Computed properties of Al5NPAs3 (R3m)

Al5NPAs3 was modelled from In5NPAs3 (R3m; itself made from InAs by substitution) by replacing In by Al.

How was it computed?
r2SCAN: meta-GGA DFT (our DFT code), gave the structure
HSE06: hybrid DFT (our DFT code), relaxed for itself
PBEsol: plane-wave DFT (our DFT code), relaxed for itself

Computing times, on virtual CPUs of a shared AMD EPYC server
Method | k-points | One run
r2SCAN (our DFT code) | 9×9×9 | 2.6 min on 1 CPU
r2SCAN (VASP) | 9×9×9 | not given
PBEsol (our DFT code) | 9×9×9 | 1.8 min on 1 CPU
r2SCAN (our DFT code, second run) | 9×9×9 | 73 s on 1 CPU
MGGAC (VASP) | 9×9×9 | not given
TPSSh (VASP) | 5×5×5 | not given
HSE06 (our DFT code) | 9×9×9 | 70 s on 16 CPUs
One run is the wall time to compute the 10-atom cell from scratch, at fixed geometry with those k-points, plus any analysis of its bands, orbitals and charges, which differs between methods.

A machine-learned potential finds that this structure, once disturbed, distorts and gains at least 82 meV per atom. The formation energy's elemental references include orthorhombic P.

Where are the atoms?
The crystal is trigonal (R3m). Its primitive cell in extended XYZ format, in Å:
10
Lattice="-1.9095 3.3073 0 1.9095 3.3073 0 -1.9095 -1.1024 -15.6261" pbc="T T T"
N -1.909 3.307 -9.345
P 0 2.205 -15.526
As 0 4.41 -3.159
As 0 2.205 -6.516
As -1.909 1.102 -12.248
Al 0 4.41 -0.716
Al 0 2.205 -4.078
Al -1.909 3.307 -7.465
Al -1.909 1.102 -9.823
Al 0 2.205 -13.162

What does the calculation predict?
Property | Method and value
Band gap (eV) | r2SCAN gives 0.32, HSE06 gives 0.56, PBEsol gives 0.00
Formation energy (eV/atom) | r2SCAN gives −0.581, HSE06 gives −0.546, PBEsol gives −0.420
Volume per atom (Å³) | r2SCAN gives 19.74, HSE06 gives 19.72, PBEsol gives 19.68
Harmonic-mean electron mass (m_e) | r2SCAN gives 0.167, HSE06 gives 0.178

In r2SCAN the gap is direct; the valence edge is mainly As p. MGGAC in the program VASP disagrees on the band gap, giving 0.87 eV.

What is known of its stability?
At 0 K, the machine-learned potential PET-MAD-S 1.6 finds it unstable, with imaginary vibration in a supercell of 40 atoms (down to 146i cm⁻¹).